Relaxed structures: AgGaSn

Biaxial strain was applied to AgGaSn in the (001) plane. Positive strain is tensile. The atoms and the rest of the lattice relaxed, so that the only stress is the imposed one.

AgGaSn (I4mm), -1% biaxial strain in the (001) plane, relaxed in PBEsol (VASP):
{"group": "I4mm", "cell": {"a": 3.101, "c": 12.333}, "sites": [["Ag", "2a", 0, 0, 0.3221], ["Ga", "2a", 0, 0, 0.6819], ["Sn", "2a", 0, 0, 0.9961]]}

AgGaSn (I4mm), +1% biaxial strain in the (001) plane, relaxed in PBEsol (VASP):
{"group": "I4mm", "cell": {"a": 3.164, "c": 12.072}, "sites": [["Ag", "2a", 0, 0, 0.3215], ["Ga", "2a", 0, 0, 0.6828], ["Sn", "2a", 0, 0, 0.9957]]}

AgGaSn (I4mm), +2% biaxial strain in the (001) plane, relaxed in PBEsol (VASP):
{"group": "I4mm", "cell": {"a": 3.195, "c": 11.834}, "sites": [["Ag", "2a", 0, 0, 0.321], ["Ga", "2a", 0, 0, 0.6827], ["Sn", "2a", 0, 0, 0.9964]]}

AgGaSn (I4mm), +2% biaxial strain in the (001) plane, other dimensions held, relaxed in PBEsol (VASP):
{"group": "I4mm", "cell": {"a": 3.195, "c": 12.205}, "sites": [["Ag", "2a", 0, 0, 0.3213], ["Ga", "2a", 0, 0, 0.6835], ["Sn", "2a", 0, 0, 0.9951]]}
